Trigonal IrCoAl3 from first principles

This crystal was modelled from IrAgAl3 (P3m1; itself made from Pt2Al3 by substitution) by replacing Ag by Co.

How was it computed?
VASP relaxed the cell in PBE, with PBE PAW potentials (Al, Co, Ir), a 500 eV cutoff, Gaussian smearing of 0.1 eV. A copy was also relaxed with the machine-learned potential MACE-MPA-0.

Computing times, on virtual CPUs of a shared server
Method | k-points | One run
PBE (VASP) | 9×9×7 | 76 s on 1 CPU
MACE-MPA-0 | n/a | under 1 s on 1 CPU
One run is the wall time to compute the 5-atom cell from scratch, at fixed geometry with those k-points, plus any analysis of its bands, orbitals and charges, which differs between methods.

The density of states is a broadened average over interpolated bands, and can be 20% or more from the value at the Fermi level itself. The properties listed below are for a state with no moment on Co.

Where are the atoms?
The crystal is trigonal (P3m1). Its primitive cell in fractional coordinates:
a, b, c = 4.125, 4.125, 5.03 Å; α, β, γ = 90°, 90°, 120°
Al 0 0 0.0163
Al 0.3333 0.6667 0.6351
Al 0.6667 0.3333 0.3533
Co 0.3333 0.6667 0.1451
Ir 0.6667 0.3333 0.8501

What is known of its stability?
At 0 K, MACE-MPA-0 finds no imaginary vibration in a supercell of 40 atoms.

What does the calculation predict?
Method | Formation energy (eV/atom) | Volume per atom (Å³) | Bulk modulus (GPa) | Density of states at E_F (states/eV per atom)
PBE | −0.612 | 14.82 | n/a | 0.68
MACE-MPA-0 | −0.642 | 14.91 | 152 | n/a

It has no band gap in PBE, and the states at the Fermi level are mainly Co d and Ir d.